Relaxed structures: MnNiAgGa

Films of MnNiAgGa with (110) faces were cut to different thicknesses. Each has the bulk's composition, and bare surfaces. The in-plane lattice was held at the bulk's, and all atoms relaxed.

The (110) surface of MnNiAgGa (P4mm), 4.0 Å film, spin-polarized, relaxed in PBE (Quantum ESPRESSO):
8
Lattice="6.9071 0 0 0 4.0589 0 0 0 15.0204" pbc="T T F"
Ga 1.517 0 6.149
Ag 5.283 0 6.525
Mn 3.175 2.029 6.538
Ni 0.386 2.029 6.704
Ni 0.386 0 8.316
Mn 3.175 0 8.483
Ag 5.283 2.029 8.496
Ga 1.517 2.029 8.871

The (110) surface of MnNiAgGa (P4mm), 6.1 Å film, spin-polarized, relaxed in PBE (Quantum ESPRESSO):
12
Lattice="6.9071 0 0 0 4.0589 0 0 0 17.0407" pbc="T T F"
Ga 1.503 0 6.32
Ag 5.302 0 6.479
Mn 3.259 2.029 6.477
Ni 0.263 2.029 6.624
Ni 0.232 0 8.52
Mn 3.294 0 8.52
Ga 1.646 2.029 8.52
Ag 5.255 2.029 8.52
Ni 0.263 2.029 10.417
Ag 5.302 0 10.562
Mn 3.259 2.029 10.564
Ga 1.503 0 10.721

The (110) surface of MnNiAgGa (P4mm), 8.1 Å film, spin-polarized, relaxed in PBE (Quantum ESPRESSO):
16
Lattice="6.9071 0 0 0 4.0589 0 0 0 19.0611" pbc="T T F"
Ga 1.509 0 6.25
Ag 5.305 0 6.439
Mn 3.204 2.029 6.49
Ni 0.33 2.029 6.634
Ni 0.194 0 8.463
Mn 3.311 0 8.477
Ag 5.262 2.029 8.481
Ga 1.606 2.029 8.598
Ga 1.606 0 10.463
Ag 5.262 0 10.58
Ni 0.194 2.029 10.598
Mn 3.311 2.029 10.584
Ni 0.33 0 12.427
Mn 3.204 0 12.571
Ag 5.305 2.029 12.623
Ga 1.509 2.029 12.811
